Relaxed structures: Pb4GeTe5

In Pb4GeTe5, every Te atom was replaced by S or Se. Each began in the structure of Pb4GeTe5, and the atoms and the lattice relaxed within its symmetry.

Pb4GeTe5 (I4), relaxed in r2SCAN (VASP):
{"group": "I4", "cell": {"a": 10.165, "c": 6.519}, "sites": [["Ge", "2a", 0, 0, 0.4704], ["Pb", "8c", 0.0957, 0.3023, 0.998], ["Te", "2a", 0, 0, 0.0469], ["Te", "8c", 0.0973, 0.2856, 0.5158]]}

Pb4GeTe5 (I4), relaxed in PBEsol (Quantum ESPRESSO):
{"group": "I4", "cell": {"a": 10.012, "c": 6.386}, "sites": [["Ge", "2a", 0, 0, 0.4736], ["Pb", "8c", 0.0937, 0.3029, 0.0034], ["Te", "2a", 0, 0, 0.034], ["Te", "8c", 0.0979, 0.2834, 0.5128]]}

Pb4GeS5 (I4), relaxed in PBEsol (Quantum ESPRESSO):
{"group": "I4", "cell": {"a": 9.168, "c": 5.86}, "sites": [["Ge", "2a", 0, 0, 0.4767], ["Pb", "8c", 0.0993, 0.3008, 0.9999], ["S", "2a", 0, 0, 0.0623], ["S", "8c", 0.0969, 0.2855, 0.5085]]}

Pb4GeSe5 (I4), relaxed in PBEsol (Quantum ESPRESSO):
{"group": "I4", "cell": {"a": 9.485, "c": 6.055}, "sites": [["Ge", "2a", 0, 0, 0.475], ["Pb", "8c", 0.0967, 0.3015, 0.0014], ["Se", "2a", 0, 0, 0.0474], ["Se", "8c", 0.0971, 0.2847, 0.5111]]}
